LiAgGa2Sn2Se8 (Imm2)

This crystal was built from AgAlSnSe4 (Imma) by replacing 50% of the Ag by Li in an ordered pattern, then replacing Al by Ga.

Structure relaxed by HSE06 in the program VASP. Relaxed separately: r2SCAN (VASP), the machine-learned potential PET-OMAD-S and PBEsol (VASP).

Computing times, on virtual CPUs of a shared Intel Xeon server
Method | k-points | One run
HSE06 (VASP) | 2×2×2 | 6.1 min on 16 CPUs
PBEsol (VASP) | 4×4×4 | 4.1 min on 2 CPUs
r2SCAN (VASP) | 4×4×4 | 3.9 min on 6 CPUs
PET-OMAD-S | n/a | under 1 s on 1 CPU
One run is the wall time to compute the 14-atom cell from scratch, at fixed geometry with those k-points, plus any analysis of its bands, orbitals and charges, which differs between methods. Semilocal runs correct the energies, forces and stresses of HSE06 (VASP) for a coarse k-mesh, and a single run's time leaves them out.

The HSE06 k-mesh is coarse, which can put its gap about 0.05 eV off.

data_LiAgGa2Sn2Se8
_symmetry_space_group_name_H-M 'Imm2'
_symmetry_Int_Tables_number 44
_cell_length_a 7.691
_cell_length_b 7.894
_cell_length_c 11.059
_cell_angle_alpha 90
_cell_angle_beta 90
_cell_angle_gamma 90
loop_
_atom_site_label
_atom_site_fract_x
_atom_site_fract_y
_atom_site_fract_z
Ga1 0.2526 0 0.2509
Se1 0 0.2196 0.2415
Se2 0 0.2753 0.7574
Se3 0.24 0 0.0118
Se4 0.258 0 0.4905
Li1 0 0 0.6374
Ag1 0 0.5 0.3584
Sn1 0 0.2503 0.9999

Li has 4 Se at 2.55 to 2.56 Å; Ga has 6 Se at 2.60 to 2.65 Å; Ag has 4 Se at 2.56 to 2.62 Å.

Property | HSE06 | r2SCAN | PET-OMAD-S | PBEsol
Band gap (eV) | 0.91 | 0.46 | n/a | 0.14
Formation energy (eV/atom) | −0.547 | −0.559 | −0.457 | −0.463
Volume per atom (Å³) | 23.98 | 24.05 | 23.55 | 23.62
Bulk modulus (GPa) | n/a | n/a | 54 | n/a
Harmonic-mean electron mass (m_e) | n/a | 0.137 | n/a | n/a

In HSE06 the gap is indirect.

At 0 K, PET-OMAD-S finds no imaginary vibration at the zone centre.